Relaxed structures: Ni3Sn

The crystal structure of Ni3Sn was changed from Pm-3m to P63/mmc or I4/mmm. The composition was held, and the atoms and the lattice relaxed within each structure's symmetry.

Ni3Sn (Pm-3m), relaxed in SOGGA (VASP):
{"group": "Pm-3m", "cell": {"a": 3.666}, "sites": [["Ni", "3c", 0, 0.5, 0.5], ["Sn", "1a", 0, 0, 0]]}

Ni3Sn (P63/mmc), relaxed in SOGGA (VASP):
{"group": "P6_3/mmc", "cell": {"a": 5.213, "c": 4.181}, "sites": [["Ni", "6h", 0.1597, 0.3194, 0.25], ["Sn", "2d", "1/3", "2/3", 0.75]]}

Ni3Sn (I4/mmm), relaxed in AM05 (VASP):
{"group": "I4/mmm", "cell": {"a": 3.755, "c": 7.032}, "sites": [["Ni", "2a", 0, 0, 0], ["Ni", "4d", 0, 0.5, 0.25], ["Sn", "2b", 0, 0, 0.5]]}

Ni3Sn (I4/mmm), relaxed in SOGGA (VASP):
{"group": "I4/mmm", "cell": {"a": 3.742, "c": 7.044}, "sites": [["Ni", "2a", 0, 0, 0], ["Ni", "4d", 0, 0.5, 0.25], ["Sn", "2b", 0, 0, 0.5]]}

Ni3Sn (I4/mmm), relaxed in LDA (CP2K):
{"group": "I4/mmm", "cell": {"a": 3.725, "c": 6.957}, "sites": [["Ni", "2a", 0, 0, 0], ["Ni", "4d", 0, 0.5, 0.25], ["Sn", "2b", 0, 0, 0.5]]}
